Relaxed structures: C3S8

In C3S8, every S atom was replaced by O, Se or Te. Each began in the structure of C3S8, and the atoms and the lattice relaxed within its symmetry.

C3S8 (P-1), relaxed in r2SCAN+D3(BJ) (VASP):
{"group": "P-1", "cell": {"a": 4.332, "b": 9.095, "c": 11.713, "alpha": 101.71, "beta": 96.06, "gamma": 92.81}, "sites": [["C", "2i", 0.1411, 0.4693, 0.3116], ["C", "2i", 0.177, 0.2923, 0.6794], ["C", "2i", 0.212, 0.3625, 0.7954], ["S", "2i", 0.0263, 0.5278, 0.8287], ["S", "2i", 0.0523, 0.6217, 0.4143], ["S", "2i", 0.1095, 0.9554, 0.6635], ["S", "2i", 0.1835, 0.1208, 0.9362], ["S", "2i", 0.3362, 0.9417, 0.8243], ["S", "2i", 0.3516, 0.1301, 0.6164], ["S", "2i", 0.3613, 0.338, 0.344], ["S", "2i", 0.4341, 0.3062, 0.9109]]}

C3S8 (P-1), relaxed in rev-vdW-DF2 (VASP):
{"group": "P-1", "cell": {"a": 4.297, "b": 9.042, "c": 11.658, "alpha": 101.77, "beta": 96.15, "gamma": 93.14}, "sites": [["C", "2i", 0.1427, 0.4686, 0.3125], ["C", "2i", 0.181, 0.2922, 0.6786], ["C", "2i", 0.2164, 0.3633, 0.7956], ["S", "2i", 0.0279, 0.5301, 0.8295], ["S", "2i", 0.0527, 0.6223, 0.4166], ["S", "2i", 0.1048, 0.9505, 0.6614], ["S", "2i", 0.1815, 0.1188, 0.9376], ["S", "2i", 0.3381, 0.9361, 0.8248], ["S", "2i", 0.3594, 0.1291, 0.6154], ["S", "2i", 0.3658, 0.3364, 0.3459], ["S", "2i", 0.4431, 0.3069, 0.9119]]}

C3Se8 (P-1), relaxed in r2SCAN+D3(BJ) (VASP):
{"group": "P-1", "cell": {"a": 4.49, "b": 9.67, "c": 12.386, "alpha": 102.41, "beta": 95.84, "gamma": 92.69}, "sites": [["C", "2i", 0.1452, 0.4655, 0.3122], ["C", "2i", 0.1857, 0.2961, 0.6813], ["C", "2i", 0.2212, 0.3633, 0.7902], ["Se", "2i", 0.0306, 0.5341, 0.8309], ["Se", "2i", 0.0576, 0.6222, 0.4184], ["Se", "2i", 0.092, 0.9399, 0.6559], ["Se", "2i", 0.1759, 0.1205, 0.9439], ["Se", "2i", 0.353, 0.922, 0.8274], ["Se", "2i", 0.3732, 0.3288, 0.347], ["Se", "2i", 0.3762, 0.131, 0.6144], ["Se", "2i", 0.4661, 0.3099, 0.9081]]}

C3Se8 (P-1), relaxed in rev-vdW-DF2 (VASP):
{"group": "P-1", "cell": {"a": 4.431, "b": 9.652, "c": 12.306, "alpha": 102.68, "beta": 95.7, "gamma": 92.98}, "sites": [["C", "2i", 0.1468, 0.4646, 0.3119], ["C", "2i", 0.1902, 0.2958, 0.6805], ["C", "2i", 0.228, 0.3641, 0.7904], ["Se", "2i", 0.0345, 0.537, 0.8332], ["Se", "2i", 0.0604, 0.623, 0.4208], ["Se", "2i", 0.084, 0.9334, 0.6539], ["Se", "2i", 0.1758, 0.1199, 0.9471], ["Se", "2i", 0.3588, 0.9154, 0.8291], ["Se", "2i", 0.3786, 0.3258, 0.3473], ["Se", "2i", 0.3849, 0.1289, 0.6127], ["Se", "2i", 0.4826, 0.3098, 0.9083]]}

C3Te8 (P-1), relaxed in rev-vdW-DF2 (VASP):
{"group": "P-1", "cell": {"a": 4.621, "b": 10.666, "c": 13.242, "alpha": 104.99, "beta": 92.91, "gamma": 92.41}, "sites": [["C", "2i", 0.1438, 0.4549, 0.3052], ["C", "2i", 0.2054, 0.3084, 0.68], ["C", "2i", 0.2514, 0.3729, 0.7821], ["Te", "2i", 0.0534, 0.9335, 0.6526], ["Te", "2i", 0.0581, 0.5529, 0.8402], ["Te", "2i", 0.0637, 0.6186, 0.4226], ["Te", "2i", 0.1778, 0.1573, 0.973], ["Te", "2i", 0.3529, 0.9132, 0.8403], ["Te", "2i", 0.3979, 0.3142, 0.3407], ["Te", "2i", 0.4117, 0.1335, 0.6054], ["Te", "2i", 0.4447, 0.6917, 0.1141]]}

C3Te8 (P-1), relaxed in HSE06+D3 (VASP):
{"group": "P-1", "cell": {"a": 4.866, "b": 10.551, "c": 13.594, "alpha": 101.84, "beta": 96.16, "gamma": 92.6}, "sites": [["C", "2i", 0.1417, 0.4691, 0.3171], ["C", "2i", 0.1998, 0.2993, 0.679], ["C", "2i", 0.2334, 0.3587, 0.7772], ["Te", "2i", 0.0422, 0.5294, 0.8248], ["Te", "2i", 0.0548, 0.6233, 0.4243], ["Te", "2i", 0.0848, 0.927, 0.6475], ["Te", "2i", 0.1756, 0.1146, 0.9425], ["Te", "2i", 0.3783, 0.3272, 0.3534], ["Te", "2i", 0.3805, 0.9008, 0.8263], ["Te", "2i", 0.4022, 0.134, 0.612], ["Te", "2i", 0.498, 0.305, 0.8949]]}
